Relaxed structures: CdS

In CdS, one Cd atom in 18 was replaced by Ca, Er or Lu. All runs used one cell of 36 atoms, in which the atoms and the lattice relaxed.

CdS (P63mc), relaxed in r2SCAN0:
{"group": "P6_3mc", "cell": {"a": 4.152, "c": 6.74}, "sites": [["Cd", "2b", "1/3", "2/3", 0.4989], ["S", "2b", "1/3", "2/3", 0.8761]]}

Ca substituting for Cd in CdS (P63mc), 1 in 18, relaxed in r2SCAN:
{"group": "R3m", "cell": {"a": 12.549, "c": 20.343}, "sites": [["Ca", "3a", 0, 0, 0.8876], ["Cd", "3a", 0, 0, 0.2215], ["Cd", "3a", 0, 0, 0.5561], ["Cd", "9b", 0.2208, 0.4415, 0.3866], ["Cd", "9b", 0.2216, 0.4433, 0.724], ["Cd", "9b", 0.2219, 0.1109, 0.3883], ["Cd", "18c", 0.0025, 0.3344, 0.2218], ["S", "3a", 0, 0, 0.0202], ["S", "3a", 0, 0, 0.3475], ["S", "3a", 0, 0, 0.6821], ["S", "9b", 0.2166, 0.4333, 0.5115], ["S", "9b", 0.2211, 0.1105, 0.514], ["S", "9b", 0.2218, 0.4436, 0.8492], ["S", "18c", 0.0004, 0.3322, 0.0139]]}

Ca substituting for Cd in CdS (P63mc), 1 in 18, relaxed in PBEsol:
{"group": "R3m", "cell": {"a": 12.426, "c": 20.178}, "sites": [["Ca", "3a", 0, 0, 0.888], ["Cd", "3a", 0, 0, 0.2216], ["Cd", "3a", 0, 0, 0.556], ["Cd", "9b", 0.2208, 0.4416, 0.3866], ["Cd", "9b", 0.2215, 0.4431, 0.7241], ["Cd", "9b", 0.2219, 0.1109, 0.3884], ["Cd", "18c", 0.0024, 0.3343, 0.2219], ["S", "3a", 0, 0, 0.0205], ["S", "3a", 0, 0, 0.3474], ["S", "3a", 0, 0, 0.6819], ["S", "9b", 0.2165, 0.4331, 0.5114], ["S", "9b", 0.2212, 0.1106, 0.5139], ["S", "9b", 0.2218, 0.4436, 0.8492], ["S", "18c", 0.0004, 0.3322, 0.0138]]}

Ca substituting for Cd in CdS (P63mc), 1 in 18, relaxed in r2SCAN+D3(BJ):
{"group": "R3m", "cell": {"a": 12.483, "c": 20.242}, "sites": [["Ca", "3a", 0, 0, 0.8875], ["Cd", "3a", 0, 0, 0.2215], ["Cd", "3a", 0, 0, 0.5561], ["Cd", "9b", 0.2208, 0.4416, 0.3865], ["Cd", "9b", 0.2216, 0.4433, 0.724], ["Cd", "9b", 0.2218, 0.1109, 0.3884], ["Cd", "18c", 0.0024, 0.3343, 0.2218], ["S", "3a", 0, 0, 0.0201], ["S", "3a", 0, 0, 0.3474], ["S", "3a", 0, 0, 0.6821], ["S", "9b", 0.2166, 0.4333, 0.5115], ["S", "9b", 0.2211, 0.1105, 0.514], ["S", "9b", 0.2218, 0.4437, 0.8492], ["S", "18c", 0.0004, 0.3322, 0.0139]]}

Ca substituting for Cd in CdS (P63mc), 1 in 18, relaxed in r2SCAN0:
{"group": "R3m", "cell": {"a": 12.515, "c": 20.268}, "sites": [["Ca", "3a", 0, 0, 0.8875], ["Cd", "3a", 0, 0, 0.2214], ["Cd", "3a", 0, 0, 0.556], ["Cd", "9b", 0.2208, 0.4415, 0.3865], ["Cd", "9b", 0.2216, 0.4431, 0.7239], ["Cd", "9b", 0.2218, 0.1109, 0.3883], ["Cd", "18c", 0.0026, 0.3343, 0.2217], ["S", "3a", 0, 0, 0.0205], ["S", "3a", 0, 0, 0.3475], ["S", "3a", 0, 0, 0.6822], ["S", "9b", 0.2164, 0.4328, 0.5115], ["S", "9b", 0.2211, 0.1105, 0.5141], ["S", "9b", 0.2218, 0.4436, 0.8493], ["S", "18c", 0.0004, 0.3322, 0.014]]}

Ca substituting for Cd in CdS (P63mc), 1 in 18, relaxed in HSE06:
{"group": "R3m", "cell": {"a": 12.564, "c": 20.372}, "sites": [["Ca", "3a", 0, 0, 0.8877], ["Cd", "3a", 0, 0, 0.2215], ["Cd", "3a", 0, 0, 0.556], ["Cd", "9b", 0.2208, 0.4416, 0.3867], ["Cd", "9b", 0.2216, 0.4432, 0.7239], ["Cd", "9b", 0.2219, 0.1109, 0.3883], ["Cd", "18c", 0.0025, 0.3343, 0.2218], ["S", "3a", 0, 0, 0.0203], ["S", "3a", 0, 0, 0.3475], ["S", "3a", 0, 0, 0.6821], ["S", "9b", 0.2167, 0.4333, 0.5116], ["S", "9b", 0.2211, 0.1106, 0.514], ["S", "9b", 0.2218, 0.4436, 0.8491], ["S", "18c", 0.0003, 0.3323, 0.0139]]}

Lu substituting for Cd in CdS (P63mc), 1 in 18, relaxed in r2SCAN:
{"group": "R3m", "cell": {"a": 12.554, "c": 20.43}, "sites": [["Cd", "3a", 0, 0, 0.222], ["Cd", "3a", 0, 0, 0.5582], ["Cd", "9b", 0.2199, 0.11, 0.3892], ["Cd", "9b", 0.2205, 0.441, 0.7222], ["Cd", "9b", 0.2209, 0.4417, 0.3866], ["Cd", "18c", 0.0019, 0.3387, 0.8893], ["Lu", "3a", 0, 0, 0.8864], ["S", "3a", 0, 0, 0.0116], ["S", "3a", 0, 0, 0.3467], ["S", "3a", 0, 0, 0.6841], ["S", "9b", 0.2203, 0.1101, 0.5145], ["S", "9b", 0.2216, 0.4433, 0.5143], ["S", "9b", 0.2221, 0.111, 0.18], ["S", "18c", 0.0012, 0.3335, 0.0142]]}

Lu substituting for Cd in CdS (P63mc), 1 in 18, relaxed in PBEsol:
{"group": "R3m", "cell": {"a": 12.432, "c": 20.254}, "sites": [["Cd", "3a", 0, 0, 0.2221], ["Cd", "3a", 0, 0, 0.558], ["Cd", "9b", 0.2201, 0.11, 0.3892], ["Cd", "9b", 0.2205, 0.4411, 0.7222], ["Cd", "9b", 0.221, 0.442, 0.3867], ["Cd", "18c", 0.002, 0.3386, 0.8894], ["Lu", "3a", 0, 0, 0.8865], ["S", "3a", 0, 0, 0.0121], ["S", "3a", 0, 0, 0.3467], ["S", "3a", 0, 0, 0.6837], ["S", "9b", 0.2204, 0.1102, 0.5143], ["S", "9b", 0.2211, 0.4423, 0.5141], ["S", "9b", 0.222, 0.111, 0.18], ["S", "18c", 0.0013, 0.3336, 0.0142]]}

Lu substituting for Cd in CdS (P63mc), 1 in 18, relaxed in r2SCAN+D3(BJ):
{"group": "R3m", "cell": {"a": 12.487, "c": 20.333}, "sites": [["Cd", "3a", 0, 0, 0.2219], ["Cd", "3a", 0, 0, 0.5587], ["Cd", "9b", 0.2197, 0.1099, 0.3893], ["Cd", "9b", 0.2206, 0.4412, 0.7222], ["Cd", "9b", 0.2207, 0.4414, 0.3866], ["Cd", "18c", 0.0019, 0.3388, 0.8893], ["Lu", "3a", 0, 0, 0.8862], ["S", "3a", 0, 0, 0.0115], ["S", "3a", 0, 0, 0.3465], ["S", "3a", 0, 0, 0.6845], ["S", "9b", 0.22, 0.11, 0.5145], ["S", "9b", 0.2214, 0.4428, 0.5143], ["S", "9b", 0.2221, 0.1111, 0.1799], ["S", "18c", 0.0013, 0.3334, 0.0142]]}

Lu substituting for Cd in CdS (P63mc), 1 in 18, relaxed in HSE06:
{"group": "R3m", "cell": {"a": 12.578, "c": 20.453}, "sites": [["Cd", "3a", 0, 0, 0.2221], ["Cd", "3a", 0, 0, 0.5573], ["Cd", "9b", 0.2204, 0.4409, 0.7222], ["Cd", "9b", 0.2205, 0.1102, 0.3891], ["Cd", "9b", 0.2211, 0.4423, 0.3864], ["Cd", "18c", 0.0021, 0.3385, 0.8893], ["Lu", "3a", 0, 0, 0.8866], ["S", "3a", 0, 0, 0.0123], ["S", "3a", 0, 0, 0.3471], ["S", "3a", 0, 0, 0.6833], ["S", "9b", 0.2208, 0.1104, 0.5145], ["S", "9b", 0.2213, 0.4427, 0.5143], ["S", "9b", 0.2219, 0.111, 0.1802], ["S", "18c", 0.0011, 0.3335, 0.0142]]}
